Relaxed structures: YPd2Si2

In YPd2Si2, every Pd atom was replaced by Ni or Rh. Each began in the structure of YPd2Si2, and the atoms and the lattice relaxed within its symmetry.

YPd2Si2 (I4/mmm), relaxed in PBEsol (VASP):
{"group": "I4/mmm", "cell": {"a": 4.094, "c": 9.921}, "sites": [["Pd", "4d", 0, 0.5, 0.25], ["Si", "4e", 0, 0, 0.3832], ["Y", "2a", 0, 0, 0]]}

YPd2Si2 (I4/mmm), relaxed in SCAN (VASP):
{"group": "I4/mmm", "cell": {"a": 4.131, "c": 9.794}, "sites": [["Pd", "4d", 0, 0.5, 0.25], ["Si", "4e", 0, 0, 0.3813], ["Y", "2a", 0, 0, 0]]}

YNi2Si2 (I4/mmm), relaxed in PBEsol (VASP):
{"group": "I4/mmm", "cell": {"a": 3.929, "c": 9.434}, "sites": [["Ni", "4d", 0, 0.5, 0.25], ["Si", "4e", 0, 0, 0.3725], ["Y", "2a", 0, 0, 0]]}

YRh2Si2 (I4/mmm), relaxed in PBEsol (VASP):
{"group": "I4/mmm", "cell": {"a": 4.013, "c": 9.916}, "sites": [["Rh", "4d", 0, 0.5, 0.25], ["Si", "4e", 0, 0, 0.3782], ["Y", "2a", 0, 0, 0]]}

YRh2Si2 (I4/mmm), relaxed in PBE (GPAW):
{"group": "I4/mmm", "cell": {"a": 4.069, "c": 10.008}, "sites": [["Rh", "4d", 0, 0.5, 0.25], ["Si", "4e", 0, 0, 0.3785], ["Y", "2a", 0, 0, 0]]}

YRh2Si2 (I4/mmm), relaxed in SCAN (VASP):
{"group": "I4/mmm", "cell": {"a": 4.027, "c": 9.86}, "sites": [["Rh", "4d", 0, 0.5, 0.25], ["Si", "4e", 0, 0, 0.3769], ["Y", "2a", 0, 0, 0]]}

YNi2Si2 (I4/mmm), held on the lattice of YPd2Si2, relaxed in PBEsol (VASP):
{"group": "I4/mmm", "cell": {"a": 4.094, "c": 9.921}, "sites": [["Ni", "4d", 0, 0.5, 0.25], ["Si", "4e", 0, 0, 0.3681], ["Y", "2a", 0, 0, 0]]}

YNi2Si2 (I4/mmm), held on the lattice of YPd2Si2, relaxed in PBE (GPAW):
{"group": "I4/mmm", "cell": {"a": 4.154, "c": 10.005}, "sites": [["Ni", "4d", 0, 0.5, 0.25], ["Si", "4e", 0, 0, 0.3684], ["Y", "2a", 0, 0, 0]]}
